Relaxed structures: SnGeSb4Te8

Sheets with different numbers of (100) layers were taken from layered SnGeSb4Te8, stacked as in the bulk. Indices refer to the conventional cell of the ordered crystal (Cm). On the hexagonal axes of the simpler crystal in which Ge and Sn aren't told apart, (100) is of the type {0001}. Each sheet stands free in vacuum, and its atoms and in-plane lattice relaxed.

A sheet of SnGeSb4Te8 (Cm), 1 layer, relaxed in PBE+D3(BJ) (GPAW):
14
Lattice="7.3386 0 0 0 4.2328 0 0 0 24.0807" pbc="T T F"
Te 0.007 0 6.438
Te 3.667 2.116 6.441
Sb 6.125 2.116 8.143
Sb 2.455 0 8.152
Te 4.894 0 10.131
Te 1.213 2.116 10.139
Sb 0.003 0 12.116
Sb 3.676 2.116 12.084
Te 2.463 0 13.825
Te 6.097 2.116 13.839
Ge 4.9 0 16.148
Sn 1.209 2.116 16.078
Te 3.744 2.116 17.602
Te 7.247 0 17.658

A sheet of SnGeSb4Te8 (Cm), 2 layers, relaxed in PBE+D3(BJ) (GPAW):
28
Lattice="7.3776 0 0 0 4.2546 0 0 0 37.7178" pbc="T T F"
Te 7.373 0 6.45
Te 3.68 2.127 6.454
Sb 2.463 0 8.141
Sb 6.153 2.127 8.137
Te 4.912 0 10.118
Te 1.213 2.127 10.126
Sb 3.691 2.127 12.042
Sb 7.376 0 12.069
Te 2.472 0 13.772
Te 6.124 2.127 13.784
Sn 1.209 2.127 15.961
Ge 4.917 0 16.057
Te 3.741 2.127 17.513
Te 7.295 0 17.557
Te 2.449 0 20.147
Te 6.134 2.127 20.166
Sb 4.913 0 21.871
Sb 1.224 2.127 21.852
Te 7.361 0 23.837
Te 3.67 2.127 23.838
Sb 2.444 0 25.781
Sb 6.126 2.127 25.788
Te 4.889 0 27.51
Te 1.221 2.127 27.502
Sn 7.343 0 29.724
Ge 3.674 2.127 29.784
Te 2.516 0 31.235
Te 6.036 2.127 31.292
